Cubic BaPt4Cd from first principles

This crystal was derived from BaPt4In (F-43m) by replacing In by Cd.

r2SCAN: meta-GGA DFT (our DFT code), gave the structure
HSE06: hybrid DFT (our DFT code), relaxed for itself
PBEsol: plane-wave DFT (our DFT code), relaxed for itself
r2SCAN+SOC: meta-GGA DFT (our DFT code), relaxed for itself

Computing times, on virtual CPUs of a shared AMD EPYC server
Method | k-points | One run
r2SCAN (our DFT code) | 8×8×8 | 62 s on 1 CPU
r2SCAN (VASP) | 8×8×8 | not given
PBEsol (our DFT code) | 8×8×8 | 35 s on 1 CPU
r2SCAN+SOC (our DFT code) | 8×8×8 | 98 s on 1 CPU
SCAN+rVV10 (VASP) | 8×8×8 | not given
HSE06 (our DFT code) | 7×7×7 | 58 s on 6 CPUs
One run is the wall time to compute the 6-atom cell from scratch, at fixed geometry with those k-points, plus any analysis of its bands, orbitals and charges, which differs between methods.

HSE06 tends to make a metal's bands too wide and its moments too large, so a GGA is often nearer to measurement. The density of states is a broadened average over interpolated bands, and can be 20% or more from the value at the Fermi level itself.

{"space_group": "F-43m (No. 216)", "abc_angstrom": [7.774, 7.774, 7.774], "angles": [90, 90, 90], "sites": [["Cd", "4c", 0.25, 0.25, 0.25], ["Ba", "4a", 0, 0, 0], ["Pt", "16e", 0.1241, 0.1241, 0.6241]]}

Formation energy (eV/atom): r2SCAN gives −0.545, HSE06 gives −0.574, PBEsol gives −0.463, r2SCAN+SOC gives −0.501
Volume per atom (Å³): r2SCAN gives 19.58, HSE06 gives 19.46, PBEsol gives 19.03, r2SCAN+SOC gives 19.54
Bulk modulus (GPa): HSE06 gives 136, PBEsol gives 148
Density of states at E_F (states/eV per atom): r2SCAN gives 0.70, HSE06 gives 0.47, PBEsol gives 0.74, r2SCAN+SOC gives 0.74
Shear modulus (GPa): HSE06 gives 48, PBEsol gives 48
Debye temperature from elasticity (K): HSE06 gives 226, PBEsol gives 225
Highest phonon at Γ (cm⁻¹): r2SCAN gives 196, HSE06 gives 198, PBEsol gives 206

It has no band gap in r2SCAN, and the states at the Fermi level are mainly Pt d. It has none in HSE06 either.

At 0 K, r2SCAN finds no imaginary vibration at the zone centre.